Crystal record: BaSrHf3Se8 (Cm)

BaSrHf3Se8 was modelled from Sr2Hf3S8 (C2/m) by replacing 50% of the Sr by Ba in an ordered pattern, then replacing S by Se.

Method
Structure relaxed by HSE06 in our DFT code. Relaxed separately: r2SCAN (our DFT code) and the machine-learned potential MACE-MPA-0.

Computing times, on virtual CPUs of a shared AMD EPYC server
Method | k-points | One run
HSE06 (our DFT code) | 3×3×3 | 74 s on 4 CPUs
r2SCAN (our DFT code) | 4×4×4 | 2.3 min on 2 CPUs
r2SCAN+D3(BJ) (our DFT code) | 4×4×4 | 64 s on 2 CPUs
HLE17 (VASP) | 4×4×4 | not given
DD-r2SCANH (VASP) | 2×2×2 | not given
MACE-MPA-0 | n/a | under 1 s on 1 CPU
One run is the wall time to compute the 13-atom cell from scratch, at fixed geometry with those k-points, plus any analysis of its bands, orbitals and charges, which differs between methods. One run of DD-r2SCANH (VASP) leaves out the run for its permittivity. Semilocal runs correct the energies, forces and stresses of HSE06 (our DFT code) for a coarse k-mesh, and a single run's time leaves them out.

The HSE06 k-mesh is coarse, which can put its gap about 0.05 eV off.

Structure
data_BaSrHf3Se8
_symmetry_space_group_name_H-M 'Cm'
_symmetry_Int_Tables_number 8
_cell_length_a 15.245
_cell_length_b 7.895
_cell_length_c 6.819
_cell_angle_alpha 90
_cell_angle_beta 107.99
_cell_angle_gamma 90
loop_
_atom_site_label
_atom_site_fract_x
_atom_site_fract_y
_atom_site_fract_z
Se1 0.1016 0 0.3965
Se2 0.8986 0 0.5999
Se3 0.39 0 0.5396
Se4 0.612 0 0.4487
Se5 0.1007 0.2409 0.8993
Se6 0.3963 0.2706 0.1086
Ba1 0.2608 0 0.8323
Sr1 0.7407 0 0.1709
Hf1 0.9997 0 0.9967
Hf2 0.0013 0.2619 0.4999

Stability
At 0 K, HSE06 finds no imaginary vibration at the zone centre.

Properties
Property | Method and value
Band gap (eV) | HSE06 gives 2.11, r2SCAN gives 1.64
Formation energy (eV/atom) | HSE06 gives −1.733, r2SCAN gives −1.777, MACE-MPA-0 gives −1.527
Volume per atom (Å³) | HSE06 gives 30.02, r2SCAN gives 29.97, MACE-MPA-0 gives 30.49
Bulk modulus (GPa) | MACE-MPA-0 gives 40
Shear modulus (GPa) | MACE-MPA-0 gives 13
Debye temperature from elasticity (K) | MACE-MPA-0 gives 163

In HSE06 the gap is nearly direct.